Relaxed structures: La2Pt4Al3Si

In La2Pt4Al3Si, one Pt atom in 12 (site 3 of 3) was replaced by Cu or Ga. All runs used one cell of 30 atoms, in which the atoms and the lattice relaxed.

La2Pt4Al3Si (C222), relaxed in r2SCAN:
{"group": "C222", "cell": {"a": 5.964, "b": 6.29, "c": 10.217}, "sites": [["Al", "2c", 0, 0.5, 0.5], ["Al", "4k", 0.25, 0.25, 0.8732], ["La", "4k", 0.25, 0.25, 0.2564], ["Pt", "2a", 0, 0, 0], ["Pt", "2b", 0, 0.5, 0], ["Pt", "4k", 0.25, 0.25, 0.6241], ["Si", "2d", 0, 0, 0.5]]}

La2Pt4Al3Si (C222), relaxed in PBEsol:
{"group": "C222", "cell": {"a": 5.931, "b": 6.229, "c": 10.163}, "sites": [["Al", "2c", 0, 0.5, 0.5], ["Al", "4k", 0.25, 0.25, 0.8714], ["La", "4k", 0.25, 0.25, 0.2562], ["Pt", "2a", 0, 0, 0], ["Pt", "2b", 0, 0.5, 0], ["Pt", "4k", 0.25, 0.25, 0.6242], ["Si", "2d", 0, 0, 0.5]]}

Cu substituting for Pt (site 3 of 3) in La2Pt4Al3Si (C222), 1 in 12, relaxed in r2SCAN:
30
Lattice="4.3973 -4.3787 0 8.5475 4.1314 0 0 0 10.2763" pbc="T T T"
Pt 4.396 -4.366 -0.001
Pt 2.214 -2.187 0.002
Pt 8.631 -0.178 -0.001
Pt 6.416 2.022 0.002
Al 10.787 -0.206 1.315
Al 6.468 -0.136 1.307
Al 2.162 -0.028 1.307
La 8.589 1.983 2.591
La 4.341 -2.238 2.657
La 4.289 2.073 2.657
Pt 10.787 -0.206 3.879
Pt 6.473 -0.115 3.851
Pt 2.157 -0.049 3.851
Al 6.514 -2.272 5.134
Si 4.315 -0.082 5.135
Si 8.614 -0.097 5.158
Al 6.51 2.013 5.171
Al 10.667 1.953 5.171
Si 8.563 4.064 5.158
Pt 4.336 -2.254 6.388
Pt 8.691 -2.289 6.388
Cu 8.589 1.983 6.48
La 10.787 -0.206 7.623
La 6.465 -0.13 7.623
La 2.165 -0.035 7.623
Al 4.355 -2.231 8.939
Al 4.274 2.066 8.939
Al 8.589 1.983 9.001
Pt 6.514 -2.272 10.253
Pt 4.315 -0.082 10.264

Cu substituting for Pt (site 3 of 3) in La2Pt4Al3Si (C222), 1 in 12, relaxed in PBEsol:
30
Lattice="4.3516 -4.333 0 8.4911 4.1208 0 0 0 10.2155" pbc="T T T"
Pt 2.187 -2.162 0
Pt 6.374 2.021 0
Al 10.702 -0.177 1.324
Al 6.417 -0.12 1.319
Al 2.145 -0.021 1.319
La 4.299 -2.21 2.639
La 8.526 1.99 2.574
La 4.263 2.068 2.639
Pt 6.422 -0.096 3.83
Pt 2.139 -0.045 3.83
Pt 10.702 -0.177 3.854
Al 6.457 -2.237 5.105
Si 4.281 -0.071 5.105
Si 8.549 -0.072 5.13
Al 6.47 2.017 5.146
Al 10.583 1.962 5.146
Si 8.504 4.051 5.13
Pt 4.293 -2.227 6.35
Pt 8.62 -2.248 6.35
Cu 8.526 1.99 6.445
La 10.702 -0.177 7.585
La 6.413 -0.115 7.579
La 2.148 -0.026 7.579
Al 4.313 -2.202 8.867
Al 8.526 1.99 8.913
Al 4.248 2.061 8.867
Pt 4.352 -4.323 10.213
Pt 6.457 -2.237 10.191
Pt 8.562 -0.152 10.213
Pt 4.281 -0.071 10.205

Ga substituting for Pt (site 3 of 3) in La2Pt4Al3Si (C222), 1 in 12, relaxed in r2SCAN:
30
Lattice="4.3243 -4.297 0 8.7337 4.383 0 0 0 10.2224" pbc="T T T"
Pt 4.346 -4.241 0.011
Pt 2.226 -2.119 0.024
Pt 8.684 0.001 0.011
Pt 6.479 2.177 0.024
Al 2.188 0.044 1.303
Al 6.517 0.014 1.303
Al 10.882 0.072 1.276
La 8.72 2.22 2.547
La 4.336 -2.12 2.608
La 4.369 2.178 2.608
Pt 2.167 -0.006 3.85
Pt 6.538 0.063 3.85
Pt 10.882 0.072 3.846
Si 4.323 -4.287 5.065
Al 6.515 -2.12 5.093
Si 4.353 0.029 5.094
Si 8.707 0.048 5.065
Al 6.553 2.217 5.111
Al 10.886 2.223 5.111
Pt 4.337 -2.153 6.347
Pt 8.693 -2.087 6.347
Ga 8.72 2.22 6.555
La 2.193 0.012 7.581
La 6.513 0.046 7.581
La 10.882 0.072 7.615
Al 4.357 -2.123 8.881
Al 4.349 2.18 8.881
Al 8.72 2.22 9.143
Pt 6.515 -2.12 10.187
Pt 4.353 0.029 10.197

Ga substituting for Pt (site 3 of 3) in La2Pt4Al3Si (C222), 1 in 12, relaxed in PBEsol:
30
Lattice="4.2898 -4.2625 0 8.6651 4.3488 0 0 0 10.1686" pbc="T T T"
Pt 4.318 -4.196 0.013
Pt 2.218 -2.095 0.023
Pt 8.608 -0.009 0.013
Pt 6.418 2.152 0.023
Al 6.459 0.006 1.321
Al 2.177 0.051 1.321
Al 10.796 0.072 1.277
La 8.651 2.203 2.512
La 4.295 -2.108 2.6
La 4.341 2.166 2.6
Pt 2.15 -0.011 3.833
Pt 6.487 0.069 3.833
Pt 10.796 0.072 3.815
Si 8.642 0.067 5.042
Si 8.66 4.339 5.042
Al 6.463 -2.102 5.063
Si 4.318 0.029 5.067
Al 6.531 2.207 5.091
Al 10.771 2.199 5.091
Pt 4.294 -2.14 6.3
Pt 8.633 -2.064 6.3
Ga 8.651 2.203 6.549
La 2.174 0.012 7.538
La 6.463 0.045 7.538
La 10.796 0.072 7.59
Al 4.325 -2.1 8.803
Al 4.312 2.158 8.803
Al 8.651 2.203 9.089
Pt 6.463 -2.102 10.128
Pt 4.318 0.029 10.143
